Relaxed structures: RuWN2

In RuWN2, every W atom was replaced by Cr or Mo. Each began in the structure of RuWN2, and the atoms and the lattice relaxed within its symmetry.

RuCrN2 (P3m1), held on the lattice of RuWN2, spin-polarized, relaxed in PBE (VASP):
{"group": "P3m1", "cell": {"a": 2.891, "c": 6.394}, "sites": [["Cr", "1c", "2/3", "1/3", 0.8609], ["N", "1b", "1/3", "2/3", 0.9904], ["N", "1c", "2/3", "1/3", 0.5436], ["Ru", "1b", "1/3", "2/3", 0.3551]]}
